TiAuNiAl (F-43m)

TiAuNiAl was derived from TiRhNiAl (F-43m) by replacing Rh by Au.

Our DFT code relaxed the cell in r2SCAN, with our DFT code's soft PAW datasets, plane waves to 500 eV, Gaussian smearing of 0.1 eV. A copy was also relaxed with PBEsol (our DFT code).

Computing times, on virtual CPUs of a shared AMD EPYC server
Method | k-points | One run
r2SCAN (our DFT code) | 11×11×11 | 31 s on 1 CPU
r2SCAN (VASP) | 11×11×11 | not given
PBEsol (our DFT code) | 11×11×11 | 25 s on 1 CPU
r2SCAN+rVV10 (our DFT code) | 11×11×11 | 20 s on 1 CPU
HSE06 (our DFT code) | 9×9×9 | 37 s on 4 CPUs
HSE12s (our DFT code) | 9×9×9 | 55 s on 4 CPUs
RPA@r2SCAN (VASP) | n/a | not given
One run is the wall time to compute the 4-atom cell from scratch, at fixed geometry with those k-points, plus any analysis of its bands, orbitals and charges, which differs between methods. The RPA's time for a cell covers about twenty starts of its program, on the primitive cell and several k-meshes, which count as one run.

The properties listed below are for a state with no moment on Ni. The plasma energy is the unscreened one, from the bands' slopes on the Fermi surface, which was sampled on a fine grid of its own, and not on the k-mesh. It is not the plasmon's energy, which is shifted by transitions between bands. Among metals that have been measured, Drude fits to optical data mostly come within 10% of such values for simple and noble metals. They are up to about 40% lower for transition metals and their compounds, and lower still for strongly correlated ones. Spin-orbit coupling can matter with Au: in tests on metals with 5d elements, it lowered the plasma energy by 5% typically and 17% at most. The product ρλ of resistivity and mean free path follows from the Fermi surface alone, which was sampled on a fine grid of its own, and not on the k-mesh. It assumes one mean free path λ for all electrons, and gives neither ρ nor λ by itself. The smaller it is, the less resistivity a thin film's or wire's surfaces add. As a guide to real films it is rough: among metals that have been measured, fits to resistivity against thickness match it for some, and are larger for most, at times tenfold. Spin-orbit coupling can matter with Au: in tests on W and Pt, it raised ρλ by 10 to 25%.

data_TiAuNiAl
_symmetry_space_group_name_H-M 'F-43m'
_symmetry_Int_Tables_number 216
_cell_length_a 6.154
_cell_length_b 6.154
_cell_length_c 6.154
_cell_angle_alpha 90
_cell_angle_beta 90
_cell_angle_gamma 90
loop_
_atom_site_label
_atom_site_fract_x
_atom_site_fract_y
_atom_site_fract_z
Al1 0 0 0.5
Ti1 0 0 0
Ni1 0.25 0.25 0.25
Au1 0.25 0.25 0.75

At 0 K, PBEsol finds an imaginary vibration in a supercell of 256 atoms, which may only come from too few k-points, though BEEF-vdW in the program VASP finds no imaginary vibration at the zone centre. The RPA's numerical error is about 5 meV per atom in a crystal with a clear gap and 15 in one without, or at times three times that, so it doesn't resolve smaller differences. Its formation energies count from magnetic elements whose own energies can be 0.1 to 0.2 eV per atom off. In RPA@r2SCAN (VASP), at the r2SCAN geometry, this crystal's formation energy from the elements is −0.437 eV/atom.

Property | Method and value
Formation energy (eV/atom) | r2SCAN gives −0.486, PBEsol gives −0.498
Volume per atom (Å³) | r2SCAN gives 14.57, PBEsol gives 14.39
Drude plasma energy (mean over directions), in eV | r2SCAN gives 4.50, PBEsol gives 4.36
Resistivity times mean free path, ρλ (mean over directions), in 10⁻¹⁶ Ω m² | r2SCAN gives 11.2, PBEsol gives 11.1

It has no band gap in r2SCAN, and the states at the Fermi level are mainly Ti d and Ni d. It has none in HSE06 or HSE12s either.